Relaxed structures: ZnSnN2

Films of ZnSnN2 with (11-20) faces were cut to different thicknesses. Each has the bulk's composition, and bare surfaces. Indices refer to the conventional cell of the ordered crystal (R3m). On the cubic axes of the simpler crystal in which Sn and Zn aren't told apart, (11-20) is of the type {110}. The in-plane lattice was held at the bulk's, and all atoms relaxed.

ZnSnN2 (R3m), relaxed in PBE (GPAW):
{"group": "R3m", "cell": {"a": 3.417, "c": 16.587}, "sites": [["N", "3a", 0, 0, 0.4391], ["N", "3a", 0, 0, 0.9341], ["Sn", "3a", 0, 0, 0.0566], ["Zn", "3a", 0, 0, 0.5675]]}

The (11-20) surface of ZnSnN2 (R3m), 5.1 Å film, relaxed in PBE (GPAW):
12
Lattice="5.8702 0.0038 0 -1.9928 5.5731 0 0 0 16.3993" pbc="T T F"
N 0.76 3.691 6.435
N 4.64 0.819 6.49
Sn 4.858 2.824 6.538
Zn 2.866 0.02 6.776
Sn 5.715 0.161 8.2
N 1.743 0.907 8.2
Zn 1.681 2.91 8.2
N 3.625 3.623 8.2
Zn 2.866 0.02 9.623
N 4.64 0.819 9.909
Sn 4.858 2.824 9.861
N 0.76 3.691 9.964

The (11-20) surface of ZnSnN2 (R3m), 6.8 Å film, relaxed in PBE (GPAW):
16
Lattice="5.8702 0.0038 0 -1.9928 5.5731 0 0 0 18.0989" pbc="T T F"
N 0.805 3.681 6.4
N 4.614 0.827 6.539
Sn -0.971 2.827 6.568
Zn 0.86 5.565 6.851
Sn 5.732 0.145 8.142
Zn 1.689 2.904 8.147
N 3.658 3.606 8.15
N 1.757 0.886 8.235
N 4.654 0.82 9.949
N 0.761 3.672 9.864
Zn 2.686 0.117 9.952
Sn 4.736 2.932 9.957
Zn 1.856 2.779 11.248
Sn 0.026 0.04 11.531
N 3.618 3.613 11.559
N 1.801 0.895 11.699

The (11-20) surface of ZnSnN2 (R3m), 8.5 Å film, relaxed in PBE (GPAW):
20
Lattice="5.8702 0.0038 0 -1.9928 5.5731 0 0 0 19.7986" pbc="T T F"
N 0.81 3.669 6.422
N 4.635 0.815 6.509
Sn -0.966 2.814 6.542
Zn 0.88 5.562 6.829
Sn 5.744 0.152 8.135
N 1.773 0.882 8.201
Zn 1.682 2.897 8.198
N 3.655 3.607 8.162
Zn 2.671 0.13 9.899
N 4.683 0.808 9.899
Sn 4.735 2.932 9.899
N 0.781 3.648 9.899
N 1.773 0.882 11.598
Zn 1.682 2.897 11.6
N 3.655 3.607 11.636
Sn 5.744 0.152 11.663
Zn 0.88 5.562 12.969
N 4.635 0.815 13.29
Sn -0.966 2.814 13.257
N 0.81 3.669 13.376

The (11-20) surface of ZnSnN2 (R3m), 10.2 Å film, relaxed in PBE (GPAW):
24
Lattice="5.8702 0.0038 0 -1.9928 5.5731 0 0 0 21.4982" pbc="T T F"
N 0.82 3.662 6.41
N 4.631 0.814 6.521
Sn -0.959 2.814 6.534
Zn 0.879 5.551 6.839
Sn 5.751 0.147 8.127
N 3.665 3.604 8.15
N 1.777 0.874 8.214
Zn 1.696 2.889 8.185
Zn 2.666 0.121 9.934
N 4.674 0.814 9.906
Sn 4.752 2.942 9.89
N 0.797 3.647 9.872
Sn 5.748 0.156 11.608
N 1.793 0.86 11.626
Zn 1.67 2.907 11.564
N 3.678 3.601 11.592
Zn 2.693 0.102 13.314
N 4.661 0.817 13.349
N 0.781 3.661 13.284
Sn 4.755 2.933 13.371
Zn 1.875 2.764 14.659
Sn 0.037 0.027 14.965
N 3.635 3.601 14.978
N 1.817 0.875 15.089
